Relaxed structures: PbTiO3

In PbTiO3, every Pb atom was replaced by Ca, Sr or Ba. Each began in the structure of PbTiO3, and the atoms and the lattice relaxed within its symmetry.

PbTiO3 (Pm-3m), unstable to distortion according to a learned potential, relaxed in PBEsol+U (VASP):
{"group": "Pm-3m", "cell": {"a": 3.937}, "sites": [["O", "3c", 0, 0.5, 0.5], ["Pb", "1a", 0, 0, 0], ["Ti", "1b", 0.5, 0.5, 0.5]]}

CaTiO3 (Pm-3m), unstable to distortion according to a learned potential, relaxed in PBEsol+U (VASP):
{"group": "Pm-3m", "cell": {"a": 3.872}, "sites": [["Ca", "1a", 0, 0, 0], ["O", "3c", 0, 0.5, 0.5], ["Ti", "1b", 0.5, 0.5, 0.5]]}

SrTiO3 (Pm-3m), relaxed in PBEsol+U (VASP):
{"group": "Pm-3m", "cell": {"a": 3.923}, "sites": [["O", "3c", 0, 0.5, 0.5], ["Sr", "1a", 0, 0, 0], ["Ti", "1b", 0.5, 0.5, 0.5]]}

CaTiO3 (Pm-3m), held on the lattice of PbTiO3, relaxed in r2SCAN (our DFT code):
{"group": "Pm-3m", "cell": {"a": 3.935}, "sites": [["Ca", "1a", 0, 0, 0], ["O", "3c", 0, 0.5, 0.5], ["Ti", "1b", 0.5, 0.5, 0.5]]}

CaTiO3 (Pm-3m), held on the lattice of PbTiO3, relaxed in PBEsol+U (VASP):
{"group": "Pm-3m", "cell": {"a": 3.937}, "sites": [["Ca", "1a", 0, 0, 0], ["O", "3c", 0, 0.5, 0.5], ["Ti", "1b", 0.5, 0.5, 0.5]]}
